Relaxed structures: LiBaP

One point defect at a time was put into LiBaP: Li vacancy; P vacancy; F interstitial. The perfect cell has 24 atoms. Its lattice was held, and the atoms relaxed.

LiBaP (P63/mmc), relaxed in optPBE-vdW (VASP):
{"group": "P6_3/mmc", "cell": {"a": 4.516, "c": 8.737}, "sites": [["Ba", "2a", 0, 0, 0], ["Li", "2d", "1/3", "2/3", 0.75], ["P", "2c", "1/3", "2/3", 0.25]]}

A neutral Li vacancy in LiBaP (P63/mmc), 24-atom cell, relaxed in r2SCAN (VASP):
{"group": "P-6m2", "cell": {"a": 9.017, "c": 8.723}, "sites": [["Ba", "2h", "1/3", "2/3", 0.254], ["Ba", "6n", 0.3233, 0.1617, 0.2417], ["Li", "1f", "2/3", "1/3", 0.5], ["Li", "3j", 0.0009, 0.5004, 0], ["Li", "3k", 0.1653, 0.3307, 0.5], ["P", "1b", 0, 0, 0.5], ["P", "1e", "2/3", "1/3", 0], ["P", "3j", 0.1752, 0.3504, 0], ["P", "3k", 0.5008, 0.0017, 0.5]]}

A neutral Li vacancy in LiBaP (P63/mmc), 24-atom cell, relaxed in PBEsol (VASP):
{"group": "P-6m2", "cell": {"a": 8.949, "c": 8.539}, "sites": [["Ba", "2i", "2/3", "1/3", 0.2537], ["Ba", "6n", 0.172, 0.344, 0.2415], ["Li", "1b", 0, 0, 0.5], ["Li", "3j", 0.334, 0.167, 0], ["Li", "3k", 0.001, 0.5005, 0.5], ["P", "1a", 0, 0, 0], ["P", "1d", "1/3", "2/3", 0.5], ["P", "3j", 0.5083, 0.0165, 0], ["P", "3k", 0.3312, 0.1656, 0.5]]}

A neutral Li vacancy in LiBaP (P63/mmc), 24-atom cell, relaxed in optPBE-vdW (VASP):
{"group": "P-6m2", "cell": {"a": 9.031, "c": 8.737}, "sites": [["Ba", "2i", "2/3", "1/3", 0.2464], ["Ba", "6n", 0.1718, 0.3437, 0.2584], ["Li", "1a", 0, 0, 0], ["Li", "3j", 0.001, 0.5005, 0], ["Li", "3k", 0.3345, 0.1673, 0.5], ["P", "1b", 0, 0, 0.5], ["P", "1c", "1/3", "2/3", 0], ["P", "3j", 0.3314, 0.1657, 0], ["P", "3k", 0.5081, 0.0163, 0.5]]}

A neutral P vacancy in LiBaP (P63/mmc), 24-atom cell, relaxed in r2SCAN (VASP):
{"group": "P-6m2", "cell": {"a": 9.017, "c": 8.723}, "sites": [["Ba", "2g", 0, 0, 0.2432], ["Ba", "6n", 0.0062, 0.5031, 0.2458], ["Li", "1d", "1/3", "2/3", 0.5], ["Li", "1e", "2/3", "1/3", 0], ["Li", "3j", 0.1651, 0.3303, 0], ["Li", "3k", 0.309, 0.1545, 0.5], ["P", "1c", "1/3", "2/3", 0], ["P", "3j", 0.3342, 0.1671, 0], ["P", "3k", 0.1677, 0.3354, 0.5]]}

A neutral P vacancy in LiBaP (P63/mmc), 24-atom cell, relaxed in PBEsol (VASP):
{"group": "P-6m2", "cell": {"a": 8.949, "c": 8.539}, "sites": [["Ba", "2i", "2/3", "1/3", 0.2447], ["Ba", "6n", 0.1634, 0.3267, 0.2454], ["Li", "1b", 0, 0, 0.5], ["Li", "1c", "1/3", "2/3", 0], ["Li", "3j", 0.3357, 0.1678, 0], ["Li", "3k", 0.5093, 0.0185, 0.5], ["P", "1a", 0, 0, 0], ["P", "3j", 0.0011, 0.5006, 0], ["P", "3k", 0.331, 0.1655, 0.5]]}

A neutral P vacancy in LiBaP (P63/mmc), 24-atom cell, relaxed in optPBE-vdW (VASP):
{"group": "P-6m2", "cell": {"a": 9.031, "c": 8.737}, "sites": [["Ba", "2i", "2/3", "1/3", 0.2579], ["Ba", "6n", 0.1642, 0.3283, 0.2532], ["Li", "1a", 0, 0, 0], ["Li", "1d", "1/3", "2/3", 0.5], ["Li", "3j", 0.512, 0.0241, 0], ["Li", "3k", 0.3331, 0.1666, 0.5], ["P", "1b", 0, 0, 0.5], ["P", "3j", 0.3311, 0.1656, 0], ["P", "3k", 0.0011, 0.5006, 0.5]]}

A neutral F interstitial in LiBaP (P63/mmc), 24-atom cell, spin-polarized, relaxed in r2SCAN (VASP):
{"group": "P3m1", "cell": {"a": 9.017, "c": 8.723}, "sites": [["Ba", "1c", "2/3", "1/3", 0.0027], ["Ba", "1c", "2/3", "1/3", 0.502], ["Ba", "3d", 0.1616, 0.3231, 0.5007], ["Ba", "3d", 0.1709, 0.3418, 0.9937], ["F", "1a", 0, 0, 0.5375], ["Li", "1a", 0, 0, 0.7438], ["Li", "1b", "1/3", "2/3", 0.2645], ["Li", "3d", 0.3355, 0.1678, 0.2346], ["Li", "3d", 0.5012, 0.0025, 0.7472], ["P", "1a", 0, 0, 0.2017], ["P", "1b", "1/3", "2/3", 0.7413], ["P", "3d", 0.0005, 0.5002, 0.2587], ["P", "3d", 0.3423, 0.1711, 0.7671]]}

A neutral F interstitial in LiBaP (P63/mmc), 24-atom cell, spin-polarized, relaxed in PBEsol (VASP):
{"group": "P3m1", "cell": {"a": 8.949, "c": 8.539}, "sites": [["Ba", "1a", 0, 0, 0.0042], ["Ba", "1a", 0, 0, 0.5005], ["Ba", "3d", 0.0147, 0.5074, 0.499], ["Ba", "3d", 0.5054, 0.0109, 0.9948], ["F", "1b", "1/3", "2/3", 0.5451], ["Li", "1b", "1/3", "2/3", 0.7576], ["Li", "1c", "2/3", "1/3", 0.2752], ["Li", "3d", 0.1669, 0.3338, 0.2301], ["Li", "3d", 0.3313, 0.1656, 0.7431], ["P", "1b", "1/3", "2/3", 0.1935], ["P", "1c", "2/3", "1/3", 0.7332], ["P", "3d", 0.1616, 0.3232, 0.7697], ["P", "3d", 0.3334, 0.1667, 0.2602]]}

A neutral F interstitial in LiBaP (P63/mmc), 24-atom cell, spin-polarized, relaxed in optPBE-vdW (VASP):
{"group": "P3m1", "cell": {"a": 9.031, "c": 8.737}, "sites": [["Ba", "1b", "1/3", "2/3", 0.4992], ["Ba", "1b", "1/3", "2/3", 0.9953], ["Ba", "3d", 0.3257, 0.1629, 0.0052], ["Ba", "3d", 0.3447, 0.1723, 0.5008], ["F", "1c", "2/3", "1/3", 0.4553], ["Li", "1a", 0, 0, 0.735], ["Li", "1c", "2/3", "1/3", 0.2485], ["Li", "3d", 0.1679, 0.3358, 0.2538], ["Li", "3d", 0.5004, 0.0009, 0.7654], ["P", "1a", 0, 0, 0.2618], ["P", "1c", "2/3", "1/3", 0.8025], ["P", "3d", 0.0111, 0.5055, 0.2334], ["P", "3d", 0.1665, 0.333, 0.7422]]}
